Monoclinic La3IrPt from first principles

The starting structure is a calculated one from the Alexandria database (agm005744808).

Structure relaxed by r2SCAN in our DFT code. Also run on that structure: the hybrid HSE06 (our DFT code). Relaxed separately: PBEsol (our DFT code) and the machine-learned potential MACE-MPA-0.

Computing times, on virtual CPUs of a shared AMD EPYC server
Method | k-points | One run
r2SCAN (our DFT code) | 8×8×4 | 2.4 min on 2 CPUs
r2SCAN (VASP) | 8×8×4 | not given
PBEsol (our DFT code) | 8×8×4 | 1.9 min on 1 CPU
r2SCAN+SOC (our DFT code) | 8×8×4 | 3.3 min on 6 CPUs
HSE06 (our DFT code) | 8×8×4 | 1.8 min on 16 CPUs
MACE-MPA-0 | n/a | under 1 s on 1 CPU
One run is the wall time to compute the 10-atom cell from scratch, at fixed geometry with those k-points, plus any analysis of its bands, orbitals and charges, which differs between methods.

HSE06 tends to make a metal's bands too wide and its moments too large, so a GGA is often nearer to measurement. The density of states is a broadened average over interpolated bands, and can be 20% or more from the value at the Fermi level itself.

Property | r2SCAN | HSE06 | PBEsol | MACE-MPA-0
Formation energy (eV/atom) | −0.894 | n/a | −0.715 | −0.836
Volume per atom (Å³) | 31.09 | n/a | 29.78 | 31.35
Bulk modulus (GPa) | n/a | n/a | 58 | 54
Density of states at E_F (states/eV per atom) | 0.67 | 0.54 | 0.69 | n/a
Shear modulus (GPa) | n/a | n/a | 19 | 17
Debye temperature from elasticity (K) | n/a | n/a | 156 | 150
Highest phonon at Γ (cm⁻¹) | n/a | n/a | 159 | 138

It has no band gap in r2SCAN. It has none in HSE06 either. r2SCAN-L in the program VASP has no result, as it failed a test of convergence.

At 0 K, PBEsol finds no imaginary vibration at the zone centre.

The crystal is monoclinic (C2/m). Its primitive cell in fractional coordinates:
a, b, c = 7.871, 7.871, 9.867 Å; α, β, γ = 105.77°, 105.77°, 32.03°
La 0.0306 0.0306 0.3032
La 0.9694 0.9694 0.6968
La 0.3057 0.3057 0.3656
La 0.6943 0.6943 0.6344
La 0.3553 0.3553 0.998
La 0.6447 0.6447 0.002
Ir 0.1634 0.1634 0.8144
Ir 0.8366 0.8366 0.1856
Pt 0.3384 0.3384 0.6847
Pt 0.6616 0.6616 0.3153